Trigonal In3Ga4P3As4 from first principles

The starting structure is that of GaAs (F-43m), with 3/7 of the As replaced by P and 3/7 of the Ga replaced by In in one ordered arrangement.

Method
VASP relaxed the cell in r2SCAN, with PBE PAW potentials (P, Ga_d, As, In_d), a 520 eV cutoff, Gaussian smearing of 0.1 eV. That geometry also served for the hybrid HSE06 (VASP). A copy was also relaxed with PBEsol (VASP) and the machine-learned potential PET-OMat-S.

Computing times, on virtual CPUs of a shared Intel Xeon server
Method | k-points | One run
r2SCAN (VASP) | 7×7×7 | 2.5 min on 16 CPUs
PBEsol (VASP) | 7×7×7 | 3 min on 8 CPUs
TM (VASP) | 7×7×7 | 4.8 min on 6 CPUs
HSE06 (VASP) | 4×4×4 | 73 min on 16 CPUs
PET-OMat-S | n/a | under 1 s on 1 CPU
One run is the wall time to compute the 14-atom cell from scratch, at fixed geometry with those k-points, plus any analysis of its bands, orbitals and charges, which differs between methods.

The formation energy's elemental references include orthorhombic P.

Structure
Trigonal, R3m (No. 160, hexagonal axes), with a = 4.076 Å, c = 70.265 Å
P 3a (0, 0, 0.5318), 3a (0, 0, 0.8215), 3a (0, 0, 0.1055)
Ga 3a (0, 0, 0.0028), 3a (0, 0, 0.8550), 3a (0, 0, 0.4287), 3a (0, 0, 0.7157)
As 3a (0, 0, 0.9681), 3a (0, 0, 0.2496), 3a (0, 0, 0.3937), 3a (0, 0, 0.6808)
In 3a (0, 0, 0.2868), 3a (0, 0, 0.5682), 3a (0, 0, 0.1419)

Properties
Band gap (eV): r2SCAN gives 0.29, HSE06 gives 0.72, PBEsol gives 0.00
Formation energy (eV/atom): r2SCAN gives −0.392, PBEsol gives −0.242, PET-OMat-S gives −0.269
Volume per atom (Å³): r2SCAN gives 24.07, PBEsol gives 23.87, PET-OMat-S gives 24.96
Bulk modulus (GPa): PET-OMat-S gives 57

The r2SCAN gap is so narrow that the bands may be crossed or inverted.

Stability
At 0 K, PET-OMat-S finds no imaginary vibration in a supercell of 56 atoms.